Relaxed structures: Cs2FeCdC6N6

Hydrostatic pressure was applied to Cs2FeCdC6N6. The atoms and the lattice relaxed at each pressure.

Cs2FeCdC6N6 (Fm-3m), relaxed in HSE06 (VASP):
{"group": "Fm-3m", "cell": {"a": 10.78}, "sites": [["C", "24e", 0, 0, 0.3246], ["Cd", "4a", 0, 0, 0], ["Cs", "8c", 0.25, 0.25, 0.25], ["Fe", "4b", 0, 0, 0.5], ["N", "24e", 0, 0, 0.2163]]}

Cs2FeCdC6N6 (Fm-3m), relaxed in PBEsol (VASP):
{"group": "Fm-3m", "cell": {"a": 10.666}, "sites": [["C", "24e", 0, 0, 0.3262], ["Cd", "4a", 0, 0, 0], ["Cs", "8c", 0.25, 0.25, 0.25], ["Fe", "4b", 0, 0, 0.5], ["N", "24e", 0, 0, 0.2157]]}

Cs2FeCdC6N6 (Fm-3m), relaxed in r2SCAN (VASP):
{"group": "Fm-3m", "cell": {"a": 10.73}, "sites": [["C", "24e", 0, 0, 0.3252], ["Cd", "4a", 0, 0, 0], ["Cs", "8c", 0.25, 0.25, 0.25], ["Fe", "4b", 0, 0, 0.5], ["N", "24e", 0, 0, 0.2159]]}

Cs2FeCdC6N6 (Fm-3m), relaxed in mBEEF (VASP):
{"group": "Fm-3m", "cell": {"a": 10.783}, "sites": [["C", "24e", 0, 0, 0.3258], ["Cd", "4a", 0, 0, 0], ["Cs", "8c", 0.25, 0.25, 0.25], ["Fe", "4b", 0, 0, 0.5], ["N", "24e", 0, 0, 0.2171]]}

Cs2FeCdC6N6 (Fm-3m), relaxed in LAK (VASP):
{"group": "Fm-3m", "cell": {"a": 10.806}, "sites": [["C", "24e", 0, 0, 0.3239], ["Cd", "4a", 0, 0, 0], ["Cs", "8c", 0.25, 0.25, 0.25], ["Fe", "4b", 0, 0, 0.5], ["N", "24e", 0, 0, 0.2152]]}

Cs2FeCdC6N6 (Fm-3m), at 2 GPa, relaxed in HSE06 (VASP):
{"group": "Fm-3m", "cell": {"a": 10.649}, "sites": [["C", "24e", 0, 0, 0.3245], ["Cd", "4a", 0, 0, 0], ["Cs", "8c", 0.25, 0.25, 0.25], ["Fe", "4b", 0, 0, 0.5], ["N", "24e", 0, 0, 0.2151]]}

Cs2FeCdC6N6 (Fm-3m), at 2 GPa, relaxed in PBEsol (VASP):
{"group": "Fm-3m", "cell": {"a": 10.551}, "sites": [["C", "24e", 0, 0, 0.3259], ["Cd", "4a", 0, 0, 0], ["Cs", "8c", 0.25, 0.25, 0.25], ["Fe", "4b", 0, 0, 0.5], ["N", "24e", 0, 0, 0.2144]]}

Cs2FeCdC6N6 (Fm-3m), at 2 GPa, relaxed in r2SCAN (VASP):
{"group": "Fm-3m", "cell": {"a": 10.611}, "sites": [["C", "24e", 0, 0, 0.325], ["Cd", "4a", 0, 0, 0], ["Cs", "8c", 0.25, 0.25, 0.25], ["Fe", "4b", 0, 0, 0.5], ["N", "24e", 0, 0, 0.2147]]}

Cs2FeCdC6N6 (Fm-3m), at 2 GPa, relaxed in mBEEF (VASP):
{"group": "Fm-3m", "cell": {"a": 10.657}, "sites": [["C", "24e", 0, 0, 0.3256], ["Cd", "4a", 0, 0, 0], ["Cs", "8c", 0.25, 0.25, 0.25], ["Fe", "4b", 0, 0, 0.5], ["N", "24e", 0, 0, 0.2159]]}

Cs2FeCdC6N6 (Fm-3m), at 2 GPa, relaxed in LAK (VASP):
{"group": "Fm-3m", "cell": {"a": 10.684}, "sites": [["C", "24e", 0, 0, 0.3239], ["Cd", "4a", 0, 0, 0], ["Cs", "8c", 0.25, 0.25, 0.25], ["Fe", "4b", 0, 0, 0.5], ["N", "24e", 0, 0, 0.2142]]}

Cs2FeCdC6N6 (Fm-3m), at 4 GPa, relaxed in HSE06 (VASP):
{"group": "Fm-3m", "cell": {"a": 10.54}, "sites": [["C", "24e", 0, 0, 0.3244], ["Cd", "4a", 0, 0, 0], ["Cs", "8c", 0.25, 0.25, 0.25], ["Fe", "4b", 0, 0, 0.5], ["N", "24e", 0, 0, 0.2141]]}

Cs2FeCdC6N6 (Fm-3m), at 4 GPa, relaxed in PBEsol (VASP):
{"group": "Fm-3m", "cell": {"a": 10.453}, "sites": [["C", "24e", 0, 0, 0.3257], ["Cd", "4a", 0, 0, 0], ["Cs", "8c", 0.25, 0.25, 0.25], ["Fe", "4b", 0, 0, 0.5], ["N", "24e", 0, 0, 0.2134]]}

Cs2FeCdC6N6 (Fm-3m), at 4 GPa, relaxed in r2SCAN (VASP):
{"group": "Fm-3m", "cell": {"a": 10.51}, "sites": [["C", "24e", 0, 0, 0.3248], ["Cd", "4a", 0, 0, 0], ["Cs", "8c", 0.25, 0.25, 0.25], ["Fe", "4b", 0, 0, 0.5], ["N", "24e", 0, 0, 0.2137]]}

Cs2FeCdC6N6 (Fm-3m), at 4 GPa, relaxed in mBEEF (VASP):
{"group": "Fm-3m", "cell": {"a": 10.55}, "sites": [["C", "24e", 0, 0, 0.3254], ["Cd", "4a", 0, 0, 0], ["Cs", "8c", 0.25, 0.25, 0.25], ["Fe", "4b", 0, 0, 0.5], ["N", "24e", 0, 0, 0.2148]]}

Cs2FeCdC6N6 (Fm-3m), at 4 GPa, relaxed in LAK (VASP):
{"group": "Fm-3m", "cell": {"a": 10.581}, "sites": [["C", "24e", 0, 0, 0.324], ["Cd", "4a", 0, 0, 0], ["Cs", "8c", 0.25, 0.25, 0.25], ["Fe", "4b", 0, 0, 0.5], ["N", "24e", 0, 0, 0.2134]]}

Cs2FeCdC6N6 (Fm-3m), at 8 GPa, relaxed in HSE06 (VASP):
{"group": "Fm-3m", "cell": {"a": 10.365}, "sites": [["C", "24e", 0, 0, 0.3243], ["Cd", "4a", 0, 0, 0], ["Cs", "8c", 0.25, 0.25, 0.25], ["Fe", "4b", 0, 0, 0.5], ["N", "24e", 0, 0, 0.2126]]}

Cs2FeCdC6N6 (Fm-3m), at 8 GPa, relaxed in PBEsol (VASP):
{"group": "Fm-3m", "cell": {"a": 10.293}, "sites": [["C", "24e", 0, 0, 0.3254], ["Cd", "4a", 0, 0, 0], ["Cs", "8c", 0.25, 0.25, 0.25], ["Fe", "4b", 0, 0, 0.5], ["N", "24e", 0, 0, 0.2118]]}

Cs2FeCdC6N6 (Fm-3m), at 8 GPa, relaxed in r2SCAN (VASP):
{"group": "Fm-3m", "cell": {"a": 10.346}, "sites": [["C", "24e", 0, 0, 0.3247], ["Cd", "4a", 0, 0, 0], ["Cs", "8c", 0.25, 0.25, 0.25], ["Fe", "4b", 0, 0, 0.5], ["N", "24e", 0, 0, 0.2122]]}

Cs2FeCdC6N6 (Fm-3m), at 8 GPa, relaxed in mBEEF (VASP):
{"group": "Fm-3m", "cell": {"a": 10.375}, "sites": [["C", "24e", 0, 0, 0.3252], ["Cd", "4a", 0, 0, 0], ["Cs", "8c", 0.25, 0.25, 0.25], ["Fe", "4b", 0, 0, 0.5], ["N", "24e", 0, 0, 0.2131]]}

Cs2FeCdC6N6 (Fm-3m), at 8 GPa, relaxed in LAK (VASP):
{"group": "Fm-3m", "cell": {"a": 10.412}, "sites": [["C", "24e", 0, 0, 0.324], ["Cd", "4a", 0, 0, 0], ["Cs", "8c", 0.25, 0.25, 0.25], ["Fe", "4b", 0, 0, 0.5], ["N", "24e", 0, 0, 0.2121]]}
